Relaxed structures: RbScGeBr3Cl3

In RbScGeBr3Cl3, every Rb atom was replaced by Na, K or Cs. Each began in the structure of RbScGeBr3Cl3, and the atoms and the lattice relaxed within its symmetry.

NaScGeBr3Cl3 (P1), relaxed in PBEsol:
9
Lattice="3.3865 -0.0011 5.8386 -6.7545 -0.0087 -0.0106 -0.0091 -6.2653 0.0038" pbc="T T T"
Br -4.342 -4.746 0.088
Cl -2.406 -1.8 0.091
Sc -3.331 -3.188 1.943
Cl -1.28 -4.552 2.042
Br -5.454 -1.608 2.015
Cl -4.421 -4.541 3.69
Br -2.187 -1.592 3.72
Ge 0.033 -3.144 3.893
Na 3.116 -6.204 5.839

KScGeBr3Cl3 (P1), relaxed in PBEsol (doubtful: two programs disagree under PBEsol):
9
Lattice="3.434 0.0167 5.916 -6.8395 0.0025 -0.0165 0.0022 -6.9118 -0.0237" pbc="T T T"
K -0.294 -6.843 -0.019
Br -4.289 -5.101 0.074
Cl -2.493 -2.121 0.073
Sc -3.36 -3.496 1.949
Cl -1.321 -4.866 2.139
Br -5.474 -1.899 2.063
Cl -4.519 -4.844 3.648
Br -2.175 -1.88 3.694
Ge 0.039 -3.446 3.926

CsScGeBr3Cl3 (P1), relaxed in PBEsol:
9
Lattice="3.4338 0.0341 5.9452 -6.8349 -0.0182 -0.0189 -0.0197 -7.7793 -0.0289" pbc="T T T"
Cs -0.378 -7.707 -0.023
Br -4.255 -5.563 0.072
Cl -2.503 -2.561 0.074
Sc -3.357 -3.934 1.951
Br -5.483 -2.349 2.064
Cl -1.317 -5.299 2.176
Cl -4.53 -5.29 3.635
Br -2.188 -2.311 3.704
Ge 0.04 -3.871 3.944

CsScGeBr3Cl3 (P1), held on the lattice of RbScGeBr3Cl3, relaxed in r2SCAN:
9
Lattice="3.4632 0.0272 5.9862 -6.9079 -0.015 -0.0106 -0.016 -7.3648 -0.0243" pbc="T T T"
Cs -0.357 -7.121 -0.01
Br -4.095 -5.411 0.026
Cl -2.388 -2.409 0.136
Sc -3.404 -3.682 1.977
Br -5.541 -2.143 1.982
Cl -1.423 -5.147 2.436
Cl -4.755 -5.143 3.476
Br -2.289 -2.099 3.785
Ge 0.023 -3.661 3.976

CsScGeBr3Cl3 (P1), held on the lattice of RbScGeBr3Cl3, relaxed in PBEsol:
9
Lattice="3.4375 0.0255 5.931 -6.8411 -0.0039 -0.0196 -0.0041 -7.3174 -0.029" pbc="T T T"
Cs -0.329 -7.113 -0.013
Br -4.078 -5.365 0.032
Cl -2.411 -2.364 0.103
Sc -3.359 -3.67 1.949
Br -5.483 -2.127 1.982
Cl -1.384 -5.101 2.357
Cl -4.672 -5.088 3.479
Br -2.237 -2.082 3.726
Ge 0.04 -3.622 3.935
